Relaxed structures: KNbO3

Biaxial strain was applied to KNbO3 in the (110) plane. Positive strain is tensile. Indices refer to the conventional cell of the ordered crystal (Pm-3m). The atoms and the rest of the lattice relaxed, so that the only stress is the imposed one.

KNbO3 (Pm-3m), -0.75% biaxial strain in the (110) plane, relaxed in PBE (Quantum ESPRESSO):
{"group": "Cmmm", "cell": {"a": 5.65, "b": 5.72, "c": 3.995}, "sites": [["K", "2a", 0, 0, 0], ["Nb", "2c", 0, 0.5, 0.5], ["O", "2b", 0, 0.5, 0], ["O", "4f", 0.25, 0.25, 0.5]]}

KNbO3 (Pm-3m), -1.5% biaxial strain in the (110) plane, relaxed in PBE (Quantum ESPRESSO):
{"group": "Cmmm", "cell": {"a": 5.607, "b": 5.749, "c": 3.965}, "sites": [["K", "2a", 0, 0, 0], ["Nb", "2c", 0, 0.5, 0.5], ["O", "2b", 0, 0.5, 0], ["O", "4f", 0.25, 0.25, 0.5]]}

KNbO3 (Pm-3m), -2.25% biaxial strain in the (110) plane, relaxed in PBE (Quantum ESPRESSO):
{"group": "Cmmm", "cell": {"a": 5.564, "b": 5.778, "c": 3.935}, "sites": [["K", "2a", 0, 0, 0], ["Nb", "2c", 0, 0.5, 0.5], ["O", "2b", 0, 0.5, 0], ["O", "4f", 0.25, 0.25, 0.5]]}

KNbO3 (Pm-3m), -2.25% biaxial strain in the (110) plane, other dimensions held, relaxed in PBE (Quantum ESPRESSO):
{"group": "Cmmm", "cell": {"a": 5.564, "b": 5.693, "c": 3.935}, "sites": [["K", "2a", 0, 0, 0], ["Nb", "2c", 0, 0.5, 0.5], ["O", "2b", 0, 0.5, 0], ["O", "4f", 0.25, 0.25, 0.5]]}
